Relaxed structures: CaAl2O4

The amount of P in CaAl2O4 was varied, by putting it in place of one O atom (site 2 of 4) in cells of 56, 28 and 14 atoms. In each cell the atoms and the lattice relaxed.

CaAl2O4 (P21/m), relaxed in r2SCAN:
{"group": "P2_1/m", "cell": {"a": 5.559, "b": 3.762, "c": 7.052, "beta": 101.4}, "sites": [["Al", "2e", 0.1558, 0.25, 0.1123], ["Al", "2e", 0.3464, 0.75, 0.8712], ["Ca", "2e", 0.2312, 0.75, 0.4282], ["O", "2e", 0.0424, 0.75, 0.6969], ["O", "2e", 0.1433, 0.75, 0.0746], ["O", "2e", 0.3579, 0.25, 0.9285], ["O", "2e", 0.4432, 0.25, 0.3066]]}

P substituting for O (site 2 of 4) in CaAl2O4 (P21/m), 3.12% P, spin-polarized, relaxed in r2SCAN:
56
Lattice="4.1616 0 6.9914 -5.5719 7.6942 0.0262 -5.5719 -7.6942 0.0262" pbc="T T T"
O -7.661 -0.975 0.478
O -4.885 -0.87 0.51
O -2.089 -0.948 0.452
O -7.702 2.885 0.496
O -4.884 2.885 0.543
O -2.047 2.885 0.511
O -4.885 6.641 0.51
Al -4.866 0.984 0.79
Al -4.866 4.787 0.79
Al -4.853 -6.982 0.878
P -4.779 -4.809 0.866
Al -7.659 -2.85 0.922
Al -2.122 -2.832 0.884
Al -4.853 -2.636 0.878
Al -7.694 0.908 0.91
Al -2.087 0.926 0.896
O -6.231 0.979 2.115
O -3.53 0.986 2.131
O -6.231 4.791 2.115
O -3.53 4.785 2.131
O -6.275 -2.677 2.188
O -3.462 -2.61 2.186
O -9.034 0.686 2.213
O -0.703 0.753 2.161
Ca 0.682 -1.047 3.023
Ca -4.89 -0.876 3.049
Ca -4.9 2.885 2.952
Ca -4.949 -4.809 3.321
Ca -2.079 -2.825 4.001
Ca -7.651 0.901 4.027
Ca -2.115 0.932 4.009
Ca -2.115 4.839 4.009
O -0.757 -4.809 4.808
O 2.118 -0.975 4.842
O -3.453 2.885 4.838
O -3.46 -4.809 4.917
O -6.323 -0.988 4.924
O -3.454 -0.948 4.868
O -0.752 -0.936 4.898
O -0.782 2.885 4.962
Al -4.854 2.885 5.999
Al -4.863 -0.993 6.114
Al 0.709 -0.931 6.088
Al -2.129 -4.809 6.15
Al -2.131 -0.94 6.206
Al -2.145 2.885 6.236
Al 0.701 2.885 6.195
Al -2.131 6.711 6.206
O -2.111 -6.784 6.489
O -4.882 -2.914 6.539
O -2.111 -2.834 6.489
O 0.689 -2.81 6.499
O -4.883 0.886 6.525
O -2.121 0.98 6.49
O 0.69 0.99 6.512
O -2.121 4.791 6.49

P substituting for O (site 2 of 4) in CaAl2O4 (P21/m), 3.12% P, spin-polarized, relaxed in PBEsol:
56
Lattice="4.1573 0 6.9734 -5.5693 7.7054 0.0281 -5.5693 -7.7054 0.0281" pbc="T T T"
O -7.658 -0.978 0.487
O -4.882 -0.869 0.516
O -2.089 -0.949 0.459
O -7.702 2.89 0.508
O -4.883 2.89 0.549
O -2.044 2.89 0.519
O -4.882 6.648 0.516
Al -4.864 0.987 0.796
Al -4.864 4.792 0.796
Al -4.852 -6.991 0.882
P -4.761 -4.816 0.864
Al -7.654 -2.859 0.929
Al -2.123 -2.838 0.889
Al -4.852 -2.641 0.882
Al -7.693 0.912 0.917
Al -2.085 0.932 0.901
O -6.227 0.981 2.127
O -3.529 0.989 2.143
O -6.227 4.798 2.127
O -3.529 4.79 2.143
O -6.268 -2.686 2.2
O -3.463 -2.612 2.198
O -9.032 0.686 2.226
O -0.699 0.76 2.172
Ca -4.9 2.89 2.947
Ca 0.681 -1.048 3.016
Ca -4.888 -0.879 3.044
Ca -4.952 -4.816 3.309
Ca -2.079 -2.828 3.992
Ca -7.649 0.902 4.02
Ca -2.116 0.933 3.999
Ca -2.116 4.846 3.999
O -0.763 -4.816 4.774
O 2.116 -0.978 4.815
O -3.454 -0.949 4.843
O -3.452 2.89 4.812
O -3.461 -4.816 4.892
O -6.325 -0.99 4.901
O -0.756 -0.937 4.873
O -0.786 2.89 4.937
Al -4.858 2.89 5.976
Al -2.126 -4.816 6.132
Al -4.863 -0.996 6.097
Al 0.706 -0.931 6.069
Al -2.133 -0.94 6.187
Al -2.148 2.89 6.216
Al 0.699 2.89 6.172
Al -2.133 6.719 6.187
O -2.111 -6.792 6.469
O -4.881 -2.919 6.52
O -2.111 -2.84 6.469
O 0.687 -2.815 6.476
O -4.882 0.888 6.504
O -2.124 0.983 6.47
O 0.688 0.992 6.492
O -2.124 4.796 6.47

P substituting for O (site 2 of 4) in CaAl2O4 (P21/m), 12.5% P, spin-polarized, relaxed in r2SCAN:
14
Lattice="0.0275 -4.9771 0.0202 -5.3359 0.0406 -1.0634 -0.0059 0.0324 -6.6258" pbc="T T T"
Al -4.976 -3.903 -6.79
O -2.251 -1.607 -6.653
P -5.098 -1.442 -6.526
Al -2.308 -3.441 -6.363
O -3.835 -3.752 -5.306
O -1.306 -3.884 -4.887
Ca -2.798 -0.72 -4.481
Ca -0.284 -3.118 -2.944
O -4.478 -1.235 -2.886
O -1.78 -1.201 -2.443
Al -3.322 -0.978 -1.517
O -3.348 -4.181 -1.098
Al -0.711 -0.867 -1.032
O -0.732 -4.068 -0.702

P substituting for O (site 2 of 4) in CaAl2O4 (P21/m), 12.5% P, spin-polarized, relaxed in PBEsol:
14
Lattice="0.028 -4.9558 0.0195 -5.3381 0.0408 -1.0623 -0.0084 0.0313 -6.6063" pbc="T T T"
Al -4.975 -3.887 -6.781
O -2.254 -1.583 -6.61
P -5.104 -1.435 -6.497
Al -2.308 -3.426 -6.345
O -3.839 -3.736 -5.285
O -1.307 -3.877 -4.864
Ca -2.803 -0.712 -4.46
Ca -0.282 -3.097 -2.943
O -4.482 -1.237 -2.893
O -1.784 -1.22 -2.442
Al -3.33 -0.988 -1.51
O -3.345 -4.154 -1.112
Al -0.713 -0.866 -1.029
O -0.729 -4.034 -0.716
